Cubic Hf4Ir4BiSb3 from first principles

Hf4Ir4BiSb3 was derived from HfIrSb (F-43m) by replacing 25% of the Sb by Bi in an ordered pattern.

How was it computed?
Our DFT code relaxed the cell in r2SCAN, with our DFT code's soft PAW datasets, plane waves to 500 eV, Gaussian smearing of 0.02 eV. A copy was also relaxed with the hybrid HSE06 (our DFT code), PBEsol (our DFT code) and the machine-learned potential MACE-MPA-0.

Computing times, on virtual CPUs of a shared AMD EPYC server
Method | k-points | One run
r2SCAN (our DFT code) | 4×4×4 | 56 s on 1 CPU
r2SCAN (VASP) | 4×4×4 | not given
PBEsol (our DFT code) | 4×4×4 | 30 s on 1 CPU
r2SCAN+rVV10 (VASP) | 4×4×4 | not given
r2SCAN-L (VASP) | 4×4×4 | not given
HSE06 (our DFT code) | 3×3×3 | 56 s on 2 CPUs
r2SCANh (VASP) | 3×3×3 | not given
MACE-MPA-0 | n/a | under 1 s on 1 CPU
One run is the wall time to compute the 12-atom cell from scratch, at fixed geometry with those k-points, plus any analysis of its bands, orbitals and charges, which differs between methods. Semilocal runs correct the energies, forces and stresses of HSE06 (our DFT code) and r2SCANh (VASP) for a coarse k-mesh, and a single run's time leaves them out.

Spin-orbit coupling is left out of the properties listed below, though the crystal holds Bi, Ir and Sb. The HSE06 k-mesh is coarse, which can put its gap about 0.1 eV off.

Where are the atoms?
data_Hf4Ir4BiSb3
_symmetry_space_group_name_H-M 'P-43m'
_symmetry_Int_Tables_number 215
_cell_length_a 6.328
_cell_length_b 6.328
_cell_length_c 6.328
_cell_angle_alpha 90
_cell_angle_beta 90
_cell_angle_gamma 90
loop_
_atom_site_label
_atom_site_fract_x
_atom_site_fract_y
_atom_site_fract_z
Bi1 0.5 0.5 0.5
Sb1 0 0 0.5
Hf1 0 0 0
Hf2 0 0.5 0.5
Ir1 0.2468 0.2468 0.7532

What does the calculation predict?
Property | r2SCAN | HSE06 | PBEsol | MACE-MPA-0
Band gap (eV) | 0.86 | 1.27 | 0.61 | n/a
Formation energy (eV/atom) | −0.954 | −1.064 | −0.819 | −0.827
Volume per atom (Å³) | 21.12 | 20.97 | 20.80 | 21.41
Bulk modulus (GPa) | n/a | n/a | 165 | 166
Harmonic-mean electron mass (m_e) | 0.138 | 0.185 | 0.126 | n/a
Harmonic-mean hole mass (m_e) | 0.24 | 0.26 | 0.24 | n/a
Shear modulus (GPa) | n/a | n/a | 72 | 74

In r2SCAN the gap is direct in this ordered cell; the valence edge is mainly Hf d; the conduction edge is mainly Sb s, Hf s and Ir s.

What is known of its stability?
At 0 K, PBEsol finds no imaginary vibration at the zone centre.